Computed properties of Ti3Mo5 (C2/m)

Ti3Mo5 was modelled from W3Mo5 (C2/m; itself made from Mo by substitution) by replacing W by Ti.

How was it computed?
The geometry is from PBEsol (Quantum ESPRESSO, 50 Ry cutoff) under symmetry constraints. Values from the machine-learned potential PET-MAD-S 1.6 follow a separate relaxation.

Computing times, on virtual CPUs of a shared server
Method | k-points | One run
PBEsol (Quantum ESPRESSO) | 5×5×13 | 5.1 min on 8 CPUs
PET-MAD-S 1.6 | n/a | under 1 s on 1 CPU
One run is the wall time to compute the 8-atom cell from scratch, at fixed geometry with those k-points, plus any analysis of its bands, orbitals and charges, which differs between methods.

The density of states is a broadened average over interpolated bands, and can be 20% or more from the value at the Fermi level itself.

Where are the atoms?
The crystal is monoclinic (C2/m). Its primitive cell in POSCAR format:
Ti3Mo5
1.0
-0.9228 -4.3271 -5.0784
-0.9228 4.3271 -5.0784
2.7902 0 0.0001
Mo Ti
5 3
Direct
0.3744 0.8763 0.7553
0.1237 0.6256 0.2447
0.5 0.5 0
0.8763 0.3744 0.7553
0.6256 0.1237 0.2447
0 0 0
0.7426 0.7426 0.4907
0.2574 0.2574 0.5093

What does the calculation predict?
Formation energy (eV/atom): PBEsol gives −0.102, PET-MAD-S 1.6 gives −0.124
Volume per atom (Å³): PBEsol gives 15.33, PET-MAD-S 1.6 gives 15.86
Bulk modulus (GPa): PET-MAD-S 1.6 gives 165
Density of states at E_F (states/eV per atom): PBEsol gives 0.97

It has no band gap in PBEsol, and the states at the Fermi level are mainly Mo d and Ti d.

What is known of its stability?
At 0 K, PET-MAD-S 1.6 finds no imaginary vibration in a supercell of 16 atoms.